Hexagonal TeAsCl from first principles

The starting structure is a calculated one from the Alexandria database (agm002143431).

The geometry is from r2SCAN+D3(BJ) (our DFT code, 500 eV cutoff) under symmetry constraints. Single-point runs followed with the hybrid HSE06+D3(BJ) (VASP). Values from rVV10 (our DFT code) follow a separate relaxation.

Computing times, on virtual CPUs of a shared AMD EPYC server
Method | k-points | One run
r2SCAN+D3(BJ) (our DFT code) | 7×7×2 | 32 s on 1 CPU
r2SCAN+D3(BJ) (VASP) | 7×7×2 | not given
rVV10 (our DFT code) | 7×7×2 | 23 s on 1 CPU
mBEEF (VASP) | 7×7×2 | not given
r2SCAN+rVV10 (VASP) | 7×7×2 | not given
HISS (our DFT code) | 5×5×2 | 91 s on 1 CPU
HSE06+D3(BJ) (VASP) | 5×5×2 | not given
HSE06+D3(BJ) (our DFT code) | 5×5×2 | 78 s on 1 CPU
One run is the wall time to compute the 6-atom cell from scratch, at fixed geometry with those k-points, plus any analysis of its bands, orbitals and charges, which differs between methods. Semilocal runs correct the energies, forces and stresses of HISS (our DFT code), HSE06+D3(BJ) (VASP) and HSE06+D3(BJ) (our DFT code) for a coarse k-mesh, and a single run's time leaves them out.

Spin-orbit coupling is left out of the properties listed below, though the crystal holds Te. The HSE06+D3(BJ) k-mesh is coarse, which can put its gap about 0.1 eV off.

Property | Method and value
Band gap (eV) | r2SCAN+D3(BJ) gives 1.29, HSE06+D3(BJ) gives 1.61, rVV10 gives 0.82
Formation energy (eV/atom) | r2SCAN+D3(BJ) gives −0.394, rVV10 gives −0.442
Volume per atom (Å³) | r2SCAN+D3(BJ) gives 26.78, rVV10 gives 27.62
Bulk modulus (GPa) | rVV10 gives 34
Harmonic-mean electron mass (m_e) | r2SCAN+D3(BJ) gives 0.211, HSE06+D3(BJ) gives 0.213, rVV10 gives 0.207
Harmonic-mean hole mass (m_e) | r2SCAN+D3(BJ) gives 0.75, HSE06+D3(BJ) gives 0.71, rVV10 gives 0.60

In r2SCAN+D3(BJ) the gap is nearly direct; the valence edge is mainly Te p and Cl p.

At 0 K, rVV10 finds no imaginary vibration at the zone centre.

The crystal is hexagonal (P63mc). Its primitive cell in POSCAR format:
TeAsCl
1.0
3.8882 0 0
-1.9441 3.3673 0
0 0 12.2718
Cl As Te
2 2 2
Direct
0 0 0.1326
0 0 0.6326
0.3333 0.6667 0.998
0.6667 0.3333 0.498
0.3333 0.6667 0.3685
0.6667 0.3333 0.8685

Te has 3 As at 2.75 Å.